Crystal record: C4H12F2CuN20 (P4nc)

C4H12F2CuN20 was derived from C4H12Cl2CuN20 (P4nc) by replacing Cl by F.

The geometry is from r2SCAN+D3(BJ) (our DFT code, 500 eV cutoff) under symmetry constraints. Values from the hybrid HSE06+D3(BJ) (our DFT code) follow a separate relaxation.

Computing times, on virtual CPUs of a shared AMD EPYC server
Method | k-points | One run
r2SCAN+D3(BJ) (our DFT code) | 2×2×2 | 2.7 min on 2 CPUs
r2SCAN-L (VASP) | 2×2×2 | not given
r2SCAN+D3(BJ)-ATM (our DFT code) | 2×2×2 | 1.8 min on 12 CPUs
HISS (our DFT code) | 1×1×1 | 89 s on 2 CPUs
HSE06+D3(BJ) (our DFT code) | 2×2×2 | 2.8 min on 6 CPUs
PBEsol+DMFT (w2dynamics) | 4×4×4 | not given
One run is the wall time to compute the 78-atom cell from scratch, at fixed geometry with those k-points, plus any analysis of its bands, orbitals and charges, which differs between methods. Semilocal runs correct the energies, forces and stresses of HSE06+D3(BJ) (our DFT code) for a coarse k-mesh, and a single run's time leaves them out. DMFT's k-points and times are for primitive cells, which can have fewer atoms, and one run covers its bands and all the iterations of its loop.

The formation energy's elemental references include diamond-cubic C. HSE06+D3(BJ) (our DFT code): In tests on layered crystals, this functional made a layer's own lattice about 1% too small, and put the layers about 3% too close. The HSE06+D3(BJ) k-mesh is coarse, which can put its gap about 0.05 eV off. Bulk C4H12F2CuN20 was computed with parallel spins. At its relaxed geometry under rVV10, one antiparallel start ends within 15 meV per magnetic atom, so the true order is left open.

The crystal is tetragonal, P4nc (No. 104), with a = 9.222 Å, c = 8.194 Å. Its sites are H 8c (0.089, 0.131, 0.814), 8c (0.274, 0.052, 0.123), 8c (0.407, 0.183, 0.119); C 8c (0.245, 0.216, 0.286); N 8c (0.282, 0.346, 0.345), 8c (0.182, 0.388, 0.456), 8c (0.088, 0.287, 0.465), 8c (0.122, 0.177, 0.362), 8c (0.320, 0.140, 0.177); F 2a (0, 0, 0.730), 2a (0, 0, 0.081); Cu 2a (0, 0, 0.334).

Property | Method and value
Band gap (eV) | r2SCAN+D3(BJ) gives 1.63, HSE06+D3(BJ) gives 4.08
Formation energy (eV/atom) | r2SCAN+D3(BJ) gives −0.136, HSE06+D3(BJ) gives −0.135
Spin moment per atom (μB) | r2SCAN+D3(BJ) gives 0.03, HSE06+D3(BJ) gives 0.03
Volume per atom (Å³) | r2SCAN+D3(BJ) gives 8.93, HSE06+D3(BJ) gives 9.06

In r2SCAN+D3(BJ) the valence edge is mainly Cu d and F p; the conduction edge is mainly Cu d and N p. Dynamical mean-field theory (PBEsol+DMFT in w2dynamics; U = 9.4 eV and J = 0.98 eV on Cu d; a static U of 12 eV on F p and 6 eV on N p) describes the paramagnet at 600 K. Such results depend on U and J, and a gap is typically 0.6 eV off. The paramagnet is an insulator, whose states are 36% Cu d just below the gap and 75% just above. It has a gap of about 2.7 eV and unscreened d moments of up to 0.8 μB.

At 0 K, rVV10 in our DFT code finds no imaginary vibration at the zone centre, though the machine-learned potential SevenNet-l3i5+D3(BJ) finds it unstable, with imaginary vibration at the zone centre (down to 31i cm⁻¹).